Relaxed structures: In2PSb

Films of In2PSb with (10-10) faces were cut to different thicknesses. Each has the bulk's composition, and bare surfaces. Indices refer to the conventional cell of the ordered crystal (P-3m1). The in-plane lattice was held at the bulk's, and all atoms relaxed.

In2PSb (P-3m1), relaxed in r2SCAN+D3(BJ):
{"group": "P-3m1", "cell": {"a": 3.978, "c": 20.952}, "sites": [["In", "2c", 0, 0, 0.2172], ["In", "2d", "1/3", "2/3", 0.4071], ["In", "2d", "1/3", "2/3", 0.9279], ["P", "1a", 0, 0, 0], ["P", "2d", "1/3", "2/3", 0.1511], ["Sb", "1b", 0, 0, 0.5], ["Sb", "2d", "1/3", "2/3", 0.6825]]}

The (10-10) surface of In2PSb (P-3m1), 3.4 Å film, relaxed in r2SCAN:
12
Lattice="4.003 0 0 0 21.0803 0 0 0 15.2894" pbc="T T F"
In 0 9.746 5.333
P 0 4.261 7.224
Sb 0 12.942 7.259
P 2.002 0 7.645
In 0 1.745 7.588
In 2.002 5.733 7.649
Sb 2.002 10.54 7.645
In 2.002 15.348 7.64
In 0 19.335 7.701
Sb 0 8.138 8.031
P 0 16.819 8.065
In 0 11.334 9.956

The (10-10) surface of In2PSb (P-3m1), 3.4 Å film, relaxed in PBEsol:
12
Lattice="3.9647 0 0 0 20.977 0 0 0 15.2894" pbc="T T F"
In 0 9.868 5.335
P 0 4.257 7.17
Sb 0 12.869 7.314
P 1.982 0 7.645
In 0 1.741 7.576
In 1.982 5.72 7.638
Sb 1.982 10.488 7.645
In 1.982 15.257 7.652
In 0 19.236 7.714
Sb 0 8.108 7.975
P 0 16.72 8.12
In 0 11.109 9.954

The (10-10) surface of In2PSb (P-3m1), 3.4 Å film, relaxed in r2SCAN+D3(BJ):
12
Lattice="3.9779 0 0 0 20.95 0 0 0 15.2894" pbc="T T F"
In 0 9.558 5.324
P 0 4.252 7.174
Sb 0 12.869 7.2
P 1.989 0 7.645
In 0 1.747 7.58
In 1.989 5.723 7.645
Sb 1.989 10.475 7.645
In 1.989 15.227 7.644
In 0 19.203 7.709
Sb 0 8.081 8.09
P 0 16.698 8.115
In 0 11.392 9.965

The (10-10) surface of In2PSb (P-3m1), 6.9 Å film, relaxed in r2SCAN:
24
Lattice="4.003 0 0 0 21.0803 0 0 0 18.7235" pbc="T T F"
In 0 5.472 5.756
Sb 0 13.076 5.781
In 2.002 14.592 7.244
P 0 16.377 7.192
In 0 18.864 7.271
P 2.002 20.493 7.729
P 0 3.531 7.751
In 0 11.228 7.813
Sb 2.002 9.092 8.176
In 0 1.126 8.365
Sb 0 6.951 8.476
In 2.002 4.582 8.943
In 0 16.498 9.78
Sb 2.002 14.129 10.248
In 2.002 19.954 10.359
Sb 0 11.988 10.548
In 2.002 9.852 10.911
P 0 0.587 10.995
P 2.002 17.549 10.973
In 2.002 2.217 11.452
P 2.002 4.703 11.532
In 0 6.488 11.48
Sb 2.002 8.005 12.942
In 2.002 15.609 12.968

The (10-10) surface of In2PSb (P-3m1), 6.9 Å film, relaxed in PBEsol:
24
Lattice="3.9647 0 0 0 20.977 0 0 0 18.7235" pbc="T T F"
In 0 5.461 5.76
Sb 0 12.979 5.931
P 0 16.294 7.094
In 1.982 14.53 7.318
In 0 18.781 7.388
P 1.982 20.451 7.713
P 0 3.585 7.809
Sb 1.982 9.039 7.886
In 0 11.252 8.08
In 0 1.167 8.422
Sb 0 6.926 8.453
In 1.982 4.596 9.037
In 0 16.38 9.687
Sb 1.982 14.051 10.27
In 1.982 19.81 10.302
In 1.982 9.725 10.644
Sb 0 11.938 10.837
P 1.982 17.392 10.914
P 0 0.526 11.011
In 1.982 2.196 11.336
In 0 6.447 11.406
P 1.982 4.683 11.63
Sb 1.982 7.998 12.793
In 1.982 15.516 12.964
